V4Ni3AgO12 (C2/m)

The starting structure is that of AgCu3V4O12 (Im-3), with Cu replaced by Ni.

VASP relaxed the atoms and the lattice in PBE+U, with PBE PAW potentials (O, V_pv, Ni_pv, Ag), a 520 eV cutoff, Gaussian smearing of 0.05 eV, U = 3.25 eV on V d, U = 6.2 eV on Ni d and 4×4×4 k-points along the computed cell's own vectors. r2SCAN was run once at that geometry, with no U, from the same starting spins. The spins are collinear and spin–orbit coupling is left out, so no moment has an orbital part. An atom's moment is the part within a sphere round it, so the atoms' moments needn't add up to the cell's. In a test, such moments on V to Ni lay typically 0.2 to 0.4 μB from measured ordered moments. In a test, a search of spin orders like the one below ended with antiparallel spins for three in four known antiferromagnets, and with parallel ones for seven in eight ferromagnets.

Computing times, on virtual CPUs of a shared Intel Xeon server
Method | k-points | Work | Runs | Total CPU time
PBE+U (VASP) | 4×4×4 | 1 cell of 20 atoms, relaxed | 23 | 20 h
r2SCAN (VASP) | 4×4×4 | 1 cell of 20 atoms, fixed geometry | 1 | 80 min
A total includes any relaxation, mostly from another method's geometry, and further runs for band edges, spin states, other properties or references, whose cells and meshes can differ.

In a metal, r2SCAN tends to overstate moments. The PBE+U formation energy is against the pure elements, each relaxed by the same method but with no U on V or Ni. It includes the fitted corrections of Wang et al. (2021) that the Materials Project uses: −0.687 eV for each O, −1.700 eV for each V and −2.541 eV for each Ni. In a test on known compounds, such values lay typically 0.05 eV per atom from measured enthalpies, and over 0.18 in one case of ten. It doesn't show whether the crystal is stable against other compounds.

The crystal is monoclinic, C2/m (No. 12), with a = 10.379 Å, b = 7.441 Å, c = 7.374 Å, β = 134.3°. These and the sites are of the conventional cell, and the computed one has 20 atoms.

Element | Site | Position | Spin moment in PBE+U (μB) | Spin moment in r2SCAN (μB)
O | 4i | 0.3043, 0, 0.4978 | −0.09 | −0.04
O | 4i | 0.3115, 0, 0.1251 | −0.01 | 0.01
O | 8j | 0.0085, 0.1912, 0.3166 | 0.00 | 0.03
O | 8j | 0.1891, 0.3066, 0.1849 | 0.02 | 0.03
V | 4f | 1/4, 1/4, 1/2 | 0.72 | 0.57
V | 4e | 1/4, 1/4, 0 | −1.01 | −0.98
Ni | 2d | 0, 1/2, 1/2 | 1.73 | 1.53
Ni | 2c | 0, 0, 1/2 | 1.76 | 1.58
Ni | 2b | 0, 1/2, 0 | −1.75 | −1.57
Ag | 2a | 0, 0, 0 | −0.02 | 0.00

Property | Method and value
Net spin moment of the 20-atom cell | PBE+U gives 1.00 μB, r2SCAN gives 0.94 μB
Formation energy | PBE+U gives −1.821 eV/atom
Volume | PBE+U gives 10.19 Å³ per atom

In PBE+U the state given has antiparallel spins that don't cancel, and no gap or one of under 0.1 eV. Its spins started with sizes of 3 μB on V and 1 μB on Ni. The crystal was first relaxed from a start with parallel spins, and two other patterns of signs were then tried at that geometry. The lower lay 370 meV per atom of Ni or V below the first state, so it was relaxed in its turn and is the one given. The first had parallel spins, with a net moment of 4.69 μB for this cell. An order that wasn't tried may lie lower. The relaxation kept the symmetry of the atoms and their starting spins. Any distortions of under 0.02 Å were then averaged out. The crystal started in the space group Im-3 and ended in C2/m. That change may belong to this one state at 0 K, and need not be seen in a sample.